Relaxed structures: Ge2As2Te5

Biaxial strain was applied to Ge2As2Te5 in the (0001) plane. Positive strain is tensile. Indices refer to the conventional cell of the ordered crystal (P-3m1). The atoms and the rest of the lattice relaxed, so that the only stress is the imposed one.

Ge2As2Te5 (P-3m1), +1.5% biaxial strain in the (0001) plane, relaxed in rev-vdW-DF2 (VASP):
{"group": "P-3m1", "cell": {"a": 4.213, "c": 16.401}, "sites": [["As", "2c", 0, 0, 0.1766], ["Ge", "2d", "1/3", "2/3", 0.3928], ["Te", "1b", 0, 0, 0.5], ["Te", "2d", "1/3", "2/3", 0.0832], ["Te", "2d", "1/3", "2/3", 0.7118]]}

Ge2As2Te5 (P-3m1), +3% biaxial strain in the (0001) plane, relaxed in rev-vdW-DF2 (VASP):
{"group": "P-3m1", "cell": {"a": 4.275, "c": 16.141}, "sites": [["As", "2c", 0, 0, 0.175], ["Ge", "2d", "1/3", "2/3", 0.3924], ["Te", "1b", 0, 0, 0.5], ["Te", "2d", "1/3", "2/3", 0.0817], ["Te", "2d", "1/3", "2/3", 0.7128]]}

Ge2As2Te5 (P-3m1), +4.5% biaxial strain in the (0001) plane, relaxed in rev-vdW-DF2 (VASP):
{"group": "P-3m1", "cell": {"a": 4.337, "c": 15.887}, "sites": [["As", "2c", 0, 0, 0.1736], ["Ge", "2d", "1/3", "2/3", 0.392], ["Te", "1b", 0, 0, 0.5], ["Te", "2d", "1/3", "2/3", 0.0804], ["Te", "2d", "1/3", "2/3", 0.7137]]}

Ge2As2Te5 (P-3m1), +4.5% biaxial strain in the (0001) plane, other dimensions held, relaxed in rev-vdW-DF2 (VASP):
{"group": "P-3m1", "cell": {"a": 4.337, "c": 16.68}, "sites": [["As", "2c", 0, 0, 0.182], ["Ge", "2d", "1/3", "2/3", 0.3945], ["Te", "1b", 0, 0, 0.5], ["Te", "2d", "1/3", "2/3", 0.0923], ["Te", "2d", "1/3", "2/3", 0.7082]]}
